Relaxed structures from a DFT study of Zn on Ta's site in SrBi2Ta2O9 (Cmc21)

They can include metastable forms and reference structures, such as a clean host or a free molecule. Learned potentials proposed many of the starting structures, and made any amorphous part.

A periodic cell (Bi36O162Sr18Ta35Zn, charge +1), relaxed in r2SCAN:
252
Lattice="12.5713 8.3291 0 12.5713 -8.3291 0 0 0 -16.6749" pbc="T T T"
Bi 5.111 1.509 -16.495
Bi 7.545 -1.228 -16.273
Bi 17.568 -1.153 -16.314
Bi 20.15 1.588 -16.264
Bi 7.554 4.35 -16.292
Bi 17.608 4.351 -16.281
O 10.448 -2.698 -15.507
O 14.71 -2.719 -15.467
O 22.924 0.07 -15.516
O 10.47 2.843 -15.508
O 10.855 -5.513 -15.379
O 14.36 -5.513 -15.429
O 10.911 0.043 -15.389
O 14.249 0.017 -15.399
O 14.698 2.783 -15.434
O 14.269 5.516 -15.441
O 10.873 5.592 -15.393
O 2.161 -0.069 -15.339
O 6.315 -2.685 -15.083
O 18.81 -2.723 -15.051
O 6.264 0.128 -15.137
O 18.899 0.056 -15.082
O 6.203 2.863 -15.097
O 18.833 2.865 -15.089
O 8.64 -0.966 -14.14
O 16.53 -0.994 -14.117
O 21.145 1.809 -14.115
O 8.62 4.529 -14.122
O 16.535 4.526 -14.094
O 12.419 -7.265 -14.01
Zn 14.387 -6.911 -14.048
Sr 12.596 -4.197 -13.996
O 12.579 -1.672 -14.032
Ta 10.491 -1.386 -14.001
Ta 14.684 -1.387 -13.989
Sr 12.581 1.399 -13.985
Ta 23.021 1.378 -13.986
O 12.575 3.927 -14.045
Ta 10.47 4.163 -14.012
Ta 14.684 4.173 -14.013
Sr 12.561 6.916 -14.041
Bi 17.673 -4.208 -13.591
Bi 7.546 -4.365 -13.514
Bi 5.004 -1.584 -13.452
Bi 20.107 -1.525 -13.539
Bi 7.552 1.174 -13.545
Bi 17.608 1.203 -13.503
O 10.418 -2.854 -12.718
O 22.882 -0.098 -12.712
O 10.473 2.695 -12.73
O 14.298 5.595 -12.684
O 10.819 -5.603 -12.599
O 14.268 -5.505 -12.624
O 14.775 -2.787 -12.639
O 10.882 -0.058 -12.612
O 14.275 -0.011 -12.636
O 14.676 2.77 -12.648
O 10.864 5.502 -12.61
O 18.871 -2.903 -12.353
O 6.342 -0.159 -12.37
O 2.494 0.221 -12.445
O 3.818 0.687 -12.438
O 6.154 2.569 -12.376
O 6.301 -2.89 -12.278
O 18.881 -0.111 -12.312
O 18.842 2.671 -12.304
O 12.658 7.263 -11.457
Sr 12.578 -6.919 -11.255
O 8.611 -4.559 -11.26
Ta 14.651 -4.252 -11.265
O 12.56 -3.912 -11.281
O 3.929 -1.863 -11.303
O 8.623 1.004 -11.349
O 16.527 0.981 -11.317
O 12.578 1.609 -11.275
Sr 12.568 4.103 -11.252
Ta 10.46 -4.177 -11.215
O 21.208 -1.798 -11.217
Sr 12.588 -1.407 -11.195
Ta 10.467 1.363 -11.224
Ta 14.671 1.367 -11.215
Ta 10.477 6.918 -11.232
O 16.531 -4.685 -11.125
Ta 14.643 6.831 -11.141
Bi 7.518 -1.219 -10.76
Bi 17.576 -1.186 -10.684
Bi 20.118 1.577 -10.729
Bi 5.025 1.707 -10.704
Bi 17.604 4.326 -10.728
Bi 7.638 4.404 -10.663
O 10.465 2.867 -9.973
O 10.45 -2.697 -9.936
O 14.647 -2.741 -9.892
O 23.133 0.063 -9.946
O 14.696 2.813 -9.893
O 10.986 5.613 -9.854
O 10.894 -5.511 -9.822
O 14.207 -5.548 -9.84
O 2.068 -0.045 -9.848
O 14.278 0.031 -9.841
O 10.855 0.05 -9.825
O 14.209 5.532 -9.843
O 6.197 0.152 -9.643
O 6.287 -2.671 -9.521
O 18.87 -2.659 -9.525
O 18.864 0.111 -9.521
O 6.335 2.918 -9.527
O 18.852 2.866 -9.511
O 3.948 1.714 -8.787
O 16.53 -1.018 -8.562
O 8.674 4.603 -8.621
O 12.616 -7.188 -8.451
Ta 14.62 -6.941 -8.452
O 12.565 -1.611 -8.482
Ta 14.671 -1.405 -8.457
O 8.599 -0.994 -8.517
O 21.201 1.734 -8.54
O 12.578 3.879 -8.48
O 16.506 4.566 -8.529
Ta 10.468 -6.928 -8.445
Sr 12.585 -4.137 -8.43
Ta 10.447 -1.377 -8.438
Sr 12.58 1.352 -8.416
Ta 14.674 4.13 -8.397
Ta 10.529 4.171 -8.448
Sr 12.568 6.96 -8.384
Bi 7.534 -4.321 -7.949
Bi 17.637 -4.264 -7.927
Bi 4.984 -1.589 -7.941
Bi 20.134 -1.513 -7.936
Bi 7.549 1.21 -7.912
Bi 17.608 1.226 -7.934
O 10.453 -2.861 -7.167
O 23.041 -0.089 -7.179
O 10.431 2.701 -7.19
O 10.881 -5.618 -7.053
O 14.375 -5.588 -7.071
O 14.698 -2.822 -7.115
O 2.173 -0.027 -7.099
O 14.293 -0.033 -7.058
O 14.717 2.717 -7.108
O 10.884 5.495 -7.051
O 14.262 5.521 -7.072
O 10.86 -0.055 -7.046
O 6.286 -2.879 -6.755
O 18.878 -2.863 -6.771
O 6.256 -0.109 -6.78
O 6.284 2.676 -6.768
O 18.875 -0.084 -6.745
O 18.85 2.687 -6.747
O 8.631 -4.56 -5.754
O 3.951 -1.805 -5.766
O 21.207 -1.767 -5.754
O 8.611 1.023 -5.802
O 16.558 -4.503 -5.725
Ta 10.48 -4.185 -5.662
O 12.588 -3.949 -5.746
Sr 12.576 -1.408 -5.659
O 16.536 0.998 -5.711
Ta 10.477 1.374 -5.666
O 12.56 1.629 -5.742
Ta 10.487 6.932 -5.653
O 12.588 7.197 -5.739
Sr 12.591 -6.938 -5.635
Ta 14.697 -4.173 -5.648
Ta 14.681 1.344 -5.63
Sr 12.585 4.143 -5.622
Ta 14.676 6.925 -5.647
Bi 7.523 -1.239 -5.192
Bi 20.131 1.574 -5.16
Bi 17.593 4.321 -5.167
Bi 17.598 -1.196 -5.146
Bi 5.037 1.588 -5.145
Bi 7.579 4.353 -5.141
O 10.46 -2.7 -4.397
O 23.04 0.087 -4.397
O 10.453 2.865 -4.404
O 10.886 -5.499 -4.264
O 14.293 -5.534 -4.288
O 14.674 -2.731 -4.346
O 2.129 0.021 -4.314
O 14.251 0.021 -4.278
O 10.847 0.061 -4.27
O 14.673 2.812 -4.339
O 10.898 5.61 -4.269
O 14.267 5.572 -4.288
O 6.294 -2.69 -3.99
O 18.87 -2.664 -3.976
O 6.287 0.096 -3.996
O 18.88 0.1 -3.961
O 6.331 2.869 -3.971
O 18.846 2.863 -3.963
O 12.555 -1.625 -2.961
O 8.619 -0.996 -2.966
O 16.52 -1.019 -2.985
O 21.208 1.785 -2.981
O 8.634 4.553 -2.997
O 16.529 4.572 -2.972
O 12.578 -7.189 -2.945
Ta 10.486 -6.929 -2.876
Ta 14.677 -6.926 -2.861
Sr 12.587 -4.152 -2.856
Ta 10.478 -1.388 -2.882
Ta 14.67 -1.389 -2.862
Sr 12.577 1.39 -2.865
O 3.961 1.772 -2.949
O 12.574 3.908 -2.938
Ta 10.487 4.173 -2.878
Ta 14.669 4.192 -2.85
Sr 12.594 6.954 -2.841
Bi 7.558 -4.339 -2.38
Bi 17.601 -4.299 -2.405
Bi 4.989 -1.609 -2.394
Bi 20.125 -1.552 -2.385
Bi 7.579 1.176 -2.446
Bi 17.621 1.236 -2.398
O 10.457 -2.869 -1.616
O 14.642 -2.812 -1.573
O 23.005 -0.101 -1.622
O 10.459 2.688 -1.616
O 14.719 2.729 -1.553
O 10.891 -5.622 -1.478
O 14.261 -5.568 -1.518
O 10.885 -0.064 -1.489
O 2.104 -0.017 -1.518
O 14.265 -0.031 -1.506
O 10.877 5.496 -1.493
O 14.263 5.527 -1.514
O 18.86 -2.878 -1.202
O 6.309 -2.848 -1.202
O 18.87 -0.091 -1.202
O 6.24 -0.036 -1.196
O 6.312 2.671 -1.225
O 18.843 2.699 -1.194
O 16.553 -4.513 -0.289
O 8.627 -4.561 -0.201
O 3.962 -1.768 -0.227
O 21.185 -1.843 -0.175
O 8.635 0.994 -0.203
O 16.523 0.95 -0.167
O 12.587 1.637 -0.175
Ta 10.489 -4.189 -0.094
Ta 14.702 -4.212 -0.072
O 12.566 -3.936 -0.137
Sr 12.591 -1.423 -0.085
Ta 10.48 1.357 -0.106
Ta 14.663 1.358 -0.093
Sr 12.578 4.154 -0.097
Ta 10.465 6.929 -0.103
O 12.554 7.199 -0.13
Sr 12.609 -6.938 -0.047
Ta 2.12 -1.355 -0.026

A periodic cell (Bi36O162Sr18Ta35Zn, charge +3), relaxed in r2SCAN:
252
Lattice="12.5713 8.3291 0 12.5713 -8.3291 0 0 0 -16.6749" pbc="T T T"
Bi 17.516 -1.148 -16.355
Bi 7.505 4.295 -16.386
Bi 17.603 4.274 -16.36
Bi 7.435 -1.225 -16.328
Bi 20.178 1.568 -16.245
Bi 4.893 1.701 -16.23
O 14.134 -5.459 -15.543
O 10.409 -2.697 -15.522
O 14.711 -2.664 -15.542
O 22.97 0.074 -15.526
O 10.501 2.857 -15.499
O 14.807 2.882 -15.509
O 10.908 -5.489 -15.409
O 10.83 0.059 -15.391
O 14.275 0.078 -15.39
O 10.889 5.592 -15.397
O 14.285 5.606 -15.404
O 2.612 -0.028 -15.227
O 6.252 -2.71 -15.099
O 18.893 -0.034 -15.092
O 6.41 2.804 -15.093
O 18.843 2.833 -15.096
O 18.673 -2.886 -15.006
O 6.064 -0.062 -15.008
O 4.002 2.418 -14.238
O 12.526 -7.27 -14.086
Zn 14.653 -6.631 -14.103
O 12.556 -1.611 -14.139
O 16.507 -0.978 -14.069
O 21.216 1.815 -14.143
O 12.651 3.932 -14.072
O 8.618 4.523 -14.096
O 16.528 4.778 -14.052
Ta 10.568 -6.952 -14.009
Sr 12.593 -4.163 -13.985
Ta 10.477 -1.394 -14.011
Ta 14.652 -1.366 -14.018
O 8.611 -1.041 -14.017
Sr 12.554 1.399 -13.999
Ta 10.436 4.183 -14.018
Ta 14.663 4.181 -13.998
Sr 12.578 6.922 -14.041
O 3.064 -0.545 -13.945
Bi 5.062 -1.632 -13.562
Bi 20.024 -1.56 -13.614
Bi 17.872 -4.465 -13.469
Bi 7.595 -4.449 -13.526
Bi 7.619 1.048 -13.494
Bi 17.561 1.13 -13.479
O 10.526 -2.862 -12.729
O 14.567 -2.815 -12.748
O 22.97 -0.084 -12.722
O 10.505 2.718 -12.73
O 14.768 2.711 -12.742
O 10.888 -5.597 -12.618
O 10.901 -0.051 -12.63
O 14.252 -0.027 -12.626
O 10.9 5.522 -12.621
O 14.278 5.492 -12.583
O 14.219 -5.623 -12.527
O 6.285 -2.909 -12.323
O 18.837 -2.926 -12.349
O 6.238 -0.188 -12.344
O 18.88 -0.145 -12.32
O 6.426 2.583 -12.269
O 18.838 2.662 -12.28
O 16.586 -4.401 -11.679
O 3.913 -1.511 -11.686
O 12.787 7.332 -11.504
O 8.64 0.965 -11.398
O 8.627 -4.551 -11.344
Ta 14.681 -4.223 -11.319
Ta 22.976 -1.419 -11.255
O 16.533 0.976 -11.348
O 12.593 1.634 -11.3
Sr 12.586 -6.897 -11.194
Ta 10.471 -4.186 -11.23
O 12.609 -3.943 -11.209
O 21.174 -1.754 -11.237
Sr 12.595 -1.422 -11.219
Ta 10.487 1.354 -11.242
Ta 14.671 1.367 -11.228
Sr 12.562 4.111 -11.228
Ta 14.638 6.846 -11.154
Bi 17.674 4.194 -10.761
Bi 7.544 -1.328 -10.72
Bi 17.557 -1.256 -10.672
Bi 20.122 1.473 -10.732
Bi 5.054 1.46 -10.648
Bi 7.593 4.281 -10.622
O 2.225 0.141 -10.088
O 10.447 -2.698 -9.97
O 14.772 -2.67 -9.996
O 23.146 0.043 -9.964
O 10.452 2.852 -9.975
O 14.705 2.885 -9.977
O 10.983 5.627 -9.882
O 10.859 -5.509 -9.836
O 14.477 -5.441 -9.801
O 10.879 0.052 -9.844
O 14.299 0.073 -9.827
O 14.345 5.646 -9.787
O 6.3 -2.748 -9.562
O 6.288 0.035 -9.571
O 18.86 2.81 -9.55
O 18.832 -2.72 -9.528
O 18.868 0.064 -9.535
O 6.311 2.844 -9.511
O 12.654 -7.155 -8.571
O 12.597 -1.649 -8.551
O 8.621 -1.047 -8.557
O 21.21 1.68 -8.562
O 8.673 4.567 -8.604
Ta 10.491 -6.944 -8.466
Sr 12.617 -4.189 -8.451
Ta 10.477 -1.391 -8.459
Ta 14.68 -1.432 -8.489
O 16.54 -1.001 -8.545
Ta 2.152 1.392 -8.456
O 4.035 1.657 -8.515
O 12.593 3.914 -8.546
Ta 10.536 4.169 -8.464
O 16.547 4.491 -8.48
Sr 12.579 1.367 -8.43
Ta 14.719 4.111 -8.395
Sr 12.563 6.963 -8.367
Bi 20.12 -1.563 -7.951
Bi 7.565 -4.363 -7.93
Bi 17.623 -4.355 -7.907
Bi 5.027 -1.611 -7.91
Bi 7.568 1.172 -7.905
Bi 17.599 1.186 -7.939
O 10.489 -2.863 -7.185
O 14.705 -2.885 -7.194
O 2.125 -0.119 -7.205
O 23.112 -0.082 -7.178
O 10.475 2.718 -7.183
O 14.702 2.651 -7.174
O 10.895 -5.627 -7.08
O 14.351 -5.639 -7.054
O 10.877 -0.056 -7.076
O 14.276 -0.082 -7.056
O 10.887 5.505 -7.07
O 14.273 5.465 -7.05
O 6.329 -2.908 -6.758
O 18.874 -2.898 -6.759
O 6.268 -0.119 -6.755
O 18.882 -0.107 -6.755
O 18.86 2.658 -6.753
O 6.334 2.671 -6.721
O 8.645 -4.571 -5.803
O 12.587 -3.962 -5.763
O 3.968 -1.795 -5.797
O 21.2 -1.744 -5.782
O 8.635 1.003 -5.794
O 12.57 1.634 -5.756
Sr 12.593 -6.957 -5.653
O 16.553 -4.522 -5.725
Ta 10.497 -4.196 -5.684
Ta 14.694 -4.185 -5.665
Sr 12.562 -1.429 -5.662
O 16.525 0.967 -5.746
Ta 14.669 1.298 -5.679
Ta 10.494 1.369 -5.668
Ta 10.471 6.922 -5.668
Ta 14.684 6.913 -5.662
O 12.605 7.168 -5.714
Sr 12.568 4.145 -5.639
Bi 17.598 -1.235 -5.171
Bi 5.032 1.542 -5.166
Bi 20.131 1.524 -5.186
Bi 7.546 4.306 -5.154
Bi 17.641 4.299 -5.174
Bi 7.567 -1.228 -5.144
O 10.474 -2.713 -4.407
O 14.65 -2.698 -4.409
O 23.044 0.063 -4.393
O 10.461 2.845 -4.383
O 14.705 2.826 -4.403
O 10.882 -5.522 -4.291
O 14.29 -5.53 -4.297
O 2.161 0.019 -4.326
O 10.876 0.048 -4.293
O 14.224 0.044 -4.28
O 10.865 5.592 -4.284
O 14.297 5.577 -4.287
O 6.324 -2.709 -3.975
O 18.856 -2.691 -3.972
O 6.27 0.087 -3.983
O 18.883 0.073 -3.981
O 18.87 2.832 -3.981
O 6.306 2.852 -3.963
O 12.599 -7.216 -2.962
O 8.619 -0.982 -3.023
O 16.515 -0.999 -3.036
O 3.958 1.792 -2.971
O 21.207 1.753 -2.967
O 12.59 3.918 -2.953
O 16.533 4.529 -2.95
Ta 10.487 -6.935 -2.889
Ta 14.674 -6.911 -2.868
Sr 12.567 -4.138 -2.898
O 12.546 -1.616 -2.926
Ta 10.466 -1.388 -2.891
Ta 14.67 -1.37 -2.889
Sr 12.552 1.387 -2.855
Ta 14.689 4.122 -2.944
Ta 10.473 4.174 -2.879
O 8.628 4.529 -2.933
Sr 12.558 6.939 -2.905
Bi 7.592 -4.386 -2.375
Bi 17.564 -4.344 -2.416
Bi 5.041 -1.599 -2.412
Bi 20.081 -1.552 -2.408
Bi 7.504 1.219 -2.394
Bi 17.615 1.232 -2.437
O 14.238 -5.535 -1.575
O 10.367 -2.858 -1.636
O 14.706 -2.826 -1.645
O 23.065 -0.091 -1.61
O 10.48 2.713 -1.588
O 14.706 2.726 -1.591
O 10.894 -5.604 -1.518
O 10.834 -0.036 -1.495
O 14.293 -0.028 -1.513
O 10.91 5.519 -1.495
O 14.258 5.537 -1.535
O 2.158 0.065 -1.399
O 6.336 -2.877 -1.166
O 18.817 -2.855 -1.178
O 6.257 -0.111 -1.211
O 18.824 -0.112 -1.233
O 6.28 2.722 -1.18
O 18.837 2.686 -1.201
O 16.503 -4.594 -0.259
O 12.537 -3.833 -0.253
O 3.962 -1.883 -0.259
O 8.634 -4.627 -0.21
O 21.184 -1.789 -0.151
O 16.531 0.941 -0.182
O 8.582 1.05 -0.156
O 12.606 1.624 -0.151
Ta 14.681 6.827 -0.179
Sr 12.564 -6.94 -0.119
Ta 10.491 -4.173 -0.112
Ta 14.641 -4.159 -0.125
Ta 23.017 -1.406 -0.106
Sr 12.567 -1.35 -0.1
Ta 10.427 1.366 -0.102
Ta 14.669 1.387 -0.101
Sr 12.563 4.134 -0.099
O 12.644 7.234 -0.071

A periodic cell (Bi36O162Sr18Ta35Zn, charge -2, atomic moments summing to 0.9 μB), relaxed in r2SCAN:
252
Lattice="12.5713 8.3291 0 12.5713 -8.3291 0 0 0 -16.6749" pbc="T T T"
Sr 12.645 -6.935 -16.667
Bi 7.515 -1.196 -16.294
Bi 17.605 -1.202 -16.297
Bi 4.955 1.595 -16.261
Bi 20.138 1.58 -16.262
Bi 7.533 4.343 -16.301
Bi 17.59 4.353 -16.3
O 10.437 -2.674 -15.541
O 14.715 -2.656 -15.536
O 2.131 0.046 -15.54
O 22.945 0.094 -15.545
O 14.693 2.849 -15.519
O 10.456 2.865 -15.527
O 10.85 -5.475 -15.385
O 14.337 -5.453 -15.404
O 10.887 0.061 -15.395
O 14.251 0.065 -15.396
O 10.89 5.622 -15.388
O 14.263 5.584 -15.401
O 6.279 -2.665 -15.104
O 18.853 -2.664 -15.111
O 6.237 0.116 -15.096
O 18.873 0.105 -15.102
O 6.275 2.888 -15.103
O 18.839 2.888 -15.103
O 12.448 -7.189 -14.074
O 12.57 -1.66 -14.085
O 8.627 -0.978 -14.105
O 16.517 -0.977 -14.108
O 4.059 1.828 -14.067
O 21.167 1.82 -14.133
O 12.571 3.907 -14.084
O 8.63 4.558 -14.11
O 16.517 4.557 -14.1
Ta 10.484 -6.943 -13.995
Zn 14.66 -6.934 -13.998
Sr 12.622 -4.223 -13.973
Ta 10.475 -1.382 -14.012
Ta 14.67 -1.373 -14.008
Sr 12.57 1.401 -13.985
Ta 10.483 4.191 -14.01
Ta 14.665 4.179 -14.006
Sr 12.646 7.002 -13.977
Bi 7.554 -4.35 -13.518
Bi 17.556 -4.346 -13.513
Bi 5.005 -1.565 -13.501
Bi 20.119 -1.572 -13.506
Bi 7.541 1.212 -13.525
Bi 17.599 1.212 -13.52
O 10.435 -2.859 -12.745
O 14.71 -2.817 -12.716
O 2.08 -0.138 -12.681
O 22.943 -0.101 -12.737
O 10.452 2.697 -12.746
O 14.692 2.681 -12.749
O 10.834 -5.609 -12.597
O 14.267 -5.546 -12.581
O 10.887 -0.059 -12.62
O 14.247 -0.045 -12.624
O 10.885 5.496 -12.615
O 14.264 5.46 -12.594
O 6.294 -2.864 -12.319
O 18.846 -2.866 -12.312
O 6.265 -0.086 -12.325
O 18.872 -0.092 -12.326
O 6.279 2.681 -12.336
O 18.846 2.683 -12.323
Sr 12.638 -6.952 -11.28
O 8.611 -4.544 -11.306
O 16.556 -4.523 -11.295
Ta 14.682 -4.228 -11.27
O 12.551 -3.907 -11.289
O 3.971 -1.803 -11.307
O 21.192 -1.814 -11.313
Ta 2.122 -1.363 -11.273
O 8.625 0.999 -11.346
O 16.515 0.992 -11.331
O 12.565 1.645 -11.3
O 12.54 7.171 -11.268
Ta 10.471 -4.179 -11.229
Sr 12.582 -1.408 -11.207
Ta 10.476 1.376 -11.236
Ta 14.668 1.376 -11.235
Sr 12.572 4.165 -11.193
Ta 10.476 6.929 -11.226
Bi 7.54 -1.213 -10.747
Bi 17.603 -1.216 -10.745
Bi 5.023 1.57 -10.741
Bi 20.117 1.573 -10.737
Bi 7.543 4.35 -10.749
Bi 17.596 4.351 -10.745
O 10.442 -2.69 -9.96
O 23.006 0.078 -9.957
O 14.69 2.847 -9.96
O 10.44 2.851 -9.96
O 14.65 -2.69 -9.948
O 2.118 0.048 -9.906
O 10.882 -5.497 -9.835
O 14.278 -5.498 -9.816
O 10.874 0.056 -9.84
O 14.259 0.056 -9.843
O 10.858 5.597 -9.828
O 14.242 5.579 -9.827
O 6.267 0.091 -9.552
O 6.304 -2.686 -9.544
O 18.841 -2.688 -9.542
O 18.874 0.089 -9.549
O 6.299 2.863 -9.545
O 18.843 2.867 -9.54
O 8.619 -0.996 -8.555
O 16.521 -1.001 -8.556
O 12.57 -7.188 -8.523
Ta 10.485 -6.925 -8.46
Ta 14.671 -6.929 -8.45
O 12.557 -1.626 -8.511
Ta 10.47 -1.375 -8.453
Ta 14.672 -1.39 -8.473
O 3.951 1.774 -8.537
O 21.202 1.785 -8.548
O 12.556 3.905 -8.51
Ta 14.668 4.2 -8.472
O 8.614 4.546 -8.538
O 16.525 4.548 -8.542
Sr 12.585 -4.148 -8.443
Sr 12.576 1.395 -8.425
Ta 10.467 4.176 -8.447
Sr 12.583 6.949 -8.446
Bi 7.545 -4.346 -7.964
Bi 17.602 -4.344 -7.969
Bi 5.032 -1.574 -7.96
Bi 20.115 -1.571 -7.963
Bi 7.541 1.207 -7.968
Bi 17.599 1.207 -7.962
O 10.446 -2.858 -7.185
O 14.688 -2.854 -7.177
O 2.112 -0.068 -7.156
O 23.03 -0.078 -7.184
O 10.439 2.689 -7.181
O 14.672 2.699 -7.186
O 10.884 -5.607 -7.057
O 14.259 -5.607 -7.05
O 10.864 -0.055 -7.056
O 14.264 -0.053 -7.067
O 10.873 5.495 -7.055
O 14.266 5.5 -7.056
O 6.302 -2.872 -6.767
O 18.841 -2.87 -6.768
O 6.268 -0.094 -6.771
O 18.875 -0.095 -6.771
O 6.301 2.683 -6.771
O 18.848 2.678 -6.769
O 8.63 -4.558 -5.77
O 16.519 -4.551 -5.773
O 3.947 -1.779 -5.772
O 21.199 -1.771 -5.773
O 8.615 1 -5.77
O 16.523 1.007 -5.779
Ta 10.48 -4.177 -5.672
Ta 14.67 -4.177 -5.674
O 12.571 -3.911 -5.746
Sr 12.579 -1.389 -5.656
Ta 10.465 1.376 -5.671
Ta 14.671 1.38 -5.687
O 12.56 1.63 -5.746
Sr 12.578 4.151 -5.654
Ta 10.478 6.935 -5.672
Ta 14.669 6.93 -5.671
O 12.57 7.185 -5.743
Sr 12.576 -6.952 -5.648
Bi 7.54 -1.207 -5.174
Bi 17.601 -1.201 -5.179
Bi 5.029 1.568 -5.183
Bi 20.121 1.571 -5.181
Bi 7.542 4.345 -5.182
Bi 17.599 4.34 -5.178
O 10.453 -2.691 -4.411
O 14.689 -2.694 -4.408
O 2.118 0.08 -4.403
O 23.03 0.089 -4.41
O 10.446 2.859 -4.408
O 14.677 2.853 -4.409
O 10.887 -5.49 -4.273
O 14.265 -5.496 -4.28
O 10.871 0.057 -4.278
O 14.266 0.057 -4.29
O 10.877 5.611 -4.278
O 14.263 5.605 -4.281
O 6.295 -2.68 -3.99
O 18.849 -2.673 -3.994
O 6.267 0.099 -3.99
O 18.876 0.101 -3.991
O 6.302 2.871 -3.996
O 18.849 2.871 -3.991
O 12.576 -7.188 -2.973
O 12.569 -1.627 -2.977
O 8.625 -1.012 -2.994
O 16.522 -0.999 -2.998
O 3.949 1.776 -3.001
O 21.21 1.787 -2.995
O 12.564 3.906 -2.977
O 16.521 4.544 -2.999
O 8.625 4.554 -2.996
Ta 10.488 -6.926 -2.88
Ta 14.67 -6.929 -2.886
Sr 12.587 -4.149 -2.855
Ta 10.474 -1.378 -2.893
Ta 14.672 -1.377 -2.892
Sr 12.578 1.395 -2.878
Ta 10.477 4.179 -2.891
Ta 14.667 4.185 -2.885
Sr 12.581 6.949 -2.855
Bi 7.547 -4.34 -2.396
Bi 17.598 -4.339 -2.4
Bi 5.019 -1.568 -2.391
Bi 20.123 -1.567 -2.397
Bi 7.527 1.221 -2.39
Bi 17.608 1.216 -2.398
O 10.471 -2.868 -1.637
O 14.675 -2.846 -1.639
O 2.121 -0.096 -1.647
O 23.015 -0.101 -1.647
O 10.447 2.688 -1.632
O 14.688 2.69 -1.628
O 10.898 -5.622 -1.484
O 14.283 -5.602 -1.504
O 10.875 -0.06 -1.498
O 14.263 -0.052 -1.504
O 10.884 5.486 -1.499
O 14.254 5.483 -1.513
O 6.302 -2.87 -1.205
O 18.844 -2.87 -1.212
O 6.266 -0.104 -1.216
O 18.871 -0.102 -1.214
O 6.293 2.686 -1.214
O 18.845 2.687 -1.212
O 8.627 -4.546 -0.23
O 16.554 -4.525 -0.233
O 12.579 -3.918 -0.171
O 3.963 -1.788 -0.229
O 21.204 -1.809 -0.233
O 8.623 1.005 -0.207
O 16.517 0.999 -0.215
O 12.569 1.642 -0.195
O 12.56 7.197 -0.187
Ta 10.48 -4.181 -0.104
Ta 14.69 -4.189 -0.079
Ta 2.116 -1.363 -0.074
Sr 12.581 -1.401 -0.09
Ta 10.475 1.378 -0.112
Ta 14.668 1.377 -0.114
Sr 12.582 4.163 -0.09
Ta 10.48 6.939 -0.108
